Crystal record: P4Se2S3 (C2/c)

P4Se2S3 was modelled from As4Se2S3 (C2/c) by replacing As by P.

r2SCAN+D3(BJ): meta-GGA DFT (VASP), gave the structure
HSE06+D3(BJ): hybrid DFT (VASP), at the r2SCAN+D3(BJ) geometry

Computing times, on virtual CPUs of a shared Intel Xeon server
Method | k-points | One run
r2SCAN+D3(BJ) (VASP) | 3×3×3 | 4.5 min on 2 CPUs
r2SCAN+rVV10 (VASP) | 3×3×3 | 6.2 min on 1 CPU
r2SCAN-L (VASP) | 3×3×3 | 6.3 min on 1 CPU
HSE06+D3(BJ) (VASP) | 2×2×2 | 3.2 min on 6 CPUs
HSEsol (VASP) | 2×2×2 | 3.3 min on 6 CPUs
One run is the wall time to compute the 18-atom cell from scratch, at fixed geometry with those k-points, plus any analysis of its bands, orbitals and charges, which differs between methods.

A machine-learned potential finds that this structure, once disturbed, distorts and gains at least 19 meV per atom. The formation energy's elemental references include orthorhombic P and the S8 molecule. Optical values are for the mean permittivity over polarisations, from direct transitions, broadened by 0.1 eV or more, and lack excitons, local fields and phonons. They have a k-mesh of their own (4×4×4), which can leave them a few per cent off. For HSE06+D3(BJ) they come from the transitions of r2SCAN+D3(BJ), all moved by the difference between the direct gaps, which can jump by a few tenths of an eV where that gap changes its k-point or its bands. The onset of absorption is not the band gap. In tests on known crystals, it was typically 23% too low in PBEsol and 8% too low in r2SCAN, but 9% too high with the hybrid HSE06.

The crystal is monoclinic (C2/c). Its primitive cell in extended XYZ format, in Å:
18
Lattice="4.7872 -5.5179 0.0788 4.7872 5.5179 0.0788 -2.6849 0 7.9745" pbc="T T T"
S 2.774 -1.627 6.06
S 4.116 1.627 2.072
S 5.314 -4.187 0.663
S 1.575 4.187 7.469
S 2.918 -4.187 3.481
S 3.972 4.187 4.651
P -0.788 0.716 5.154
P 7.677 -0.716 2.978
P 6.335 0.716 6.965
P 0.555 -0.716 1.167
P 3.104 -0.546 7.887
P 3.785 0.546 0.245
P 2.443 -0.546 4.232
P 4.447 0.546 3.9
Se 5.437 -1.383 3.336
Se 1.452 1.383 4.796
Se 2.795 -1.383 0.808
Se 4.095 1.383 7.324

Property | Method and value
Band gap (eV) | r2SCAN+D3(BJ) gives 0.69, HSE06+D3(BJ) gives 1.28
Formation energy (eV/atom) | r2SCAN+D3(BJ) gives −0.054
Volume per atom (Å³) | r2SCAN+D3(BJ) gives 23.54
Onset of strong absorption (10 per μm), in eV | r2SCAN+D3(BJ) gives 1.64, HSE06+D3(BJ) gives 2.15

In r2SCAN+D3(BJ) the gap is indirect; the valence edge is mainly Se p, P p and S p.